Relaxed structures: BaS

The crystal structure of BaS was changed from rocksalt to wurtzite, zinc blende or NiAs type. The composition was held, and the atoms and the lattice relaxed within each structure's symmetry.

BaS (P63/mmc), started as wurtzite, relaxed in PBEsol (Quantum ESPRESSO):
{"group": "P6_3/mmc", "cell": {"a": 5.318, "c": 6.301}, "sites": [["Ba", "2d", "1/3", "2/3", 0.75], ["S", "2c", "1/3", "2/3", 0.25]]}

BaS (P63/mmc), started as wurtzite, relaxed in LDA (VASP):
{"group": "P6_3/mmc", "cell": {"a": 5.258, "c": 6.236}, "sites": [["Ba", "2d", "1/3", "2/3", 0.75], ["S", "2c", "1/3", "2/3", 0.25]]}

BaS (P63/mmc), started as wurtzite, relaxed in r2SCAN (VASP):
{"group": "P6_3/mmc", "cell": {"a": 5.381, "c": 6.38}, "sites": [["Ba", "2d", "1/3", "2/3", 0.75], ["S", "2c", "1/3", "2/3", 0.25]]}

BaS (F-43m), relaxed in LDA (VASP):
{"group": "F-43m", "cell": {"a": 6.87}, "sites": [["Ba", "4a", 0, 0, 0], ["S", "4d", 0.25, 0.25, 0.75]]}

BaS (P63/mmc), started as NiAs type, relaxed in PBEsol (Quantum ESPRESSO):
{"group": "P6_3/mmc", "cell": {"a": 4.383, "c": 7.703}, "sites": [["Ba", "2a", 0, 0, 0], ["S", "2c", "1/3", "2/3", 0.25]]}

BaS (P63/mmc), started as NiAs type, relaxed in LDA (VASP):
{"group": "P6_3/mmc", "cell": {"a": 4.337, "c": 7.608}, "sites": [["Ba", "2a", 0, 0, 0], ["S", "2c", "1/3", "2/3", 0.25]]}
